Relaxed structures: In2GeSiO7

In In2GeSiO7, every In atom was replaced by Al or Sc. Each began in the structure of In2GeSiO7, and the atoms and the lattice relaxed within its symmetry.

Al2GeSiO7 (Cm), relaxed in PBEsol (GPAW) (doubtful):
{"group": "Cm", "cell": {"a": 6.353, "b": 7.872, "c": 4.946, "beta": 109.42}, "sites": [["Al", "4b", 0.4599, 0.1912, 0.0376], ["Ge", "2a", 0.2576, 0, 0.4151], ["O", "2a", 0.0555, 0.5, 0.3147], ["O", "2a", 0.4121, 0, 0.7955], ["O", "2a", 0.4748, 0.5, 0.4016], ["O", "4b", 0.2273, 0.1896, 0.1929], ["O", "4b", 0.31, 0.3284, 0.7627], ["Si", "2a", 0.3055, 0.5, 0.5869]]}

Sc2GeSiO7 (Cm), held on the lattice of In2GeSiO7, relaxed in PBEsol (GPAW) (doubtful):
{"group": "Cm", "cell": {"a": 6.519, "b": 8.803, "c": 4.87, "beta": 101.48}, "sites": [["Ge", "2a", 0.2443, 0, 0.4024], ["O", "2a", 0.0834, 0.5, 0.3013], ["O", "2a", 0.3965, 0, 0.7505], ["O", "2a", 0.4863, 0.5, 0.4694], ["O", "4b", 0.2402, 0.17, 0.2015], ["O", "4b", 0.2687, 0.3449, 0.7905], ["Sc", "4b", 0.4994, 0.1909, 0.9992], ["Si", "2a", 0.2728, 0.5, 0.5939]]}
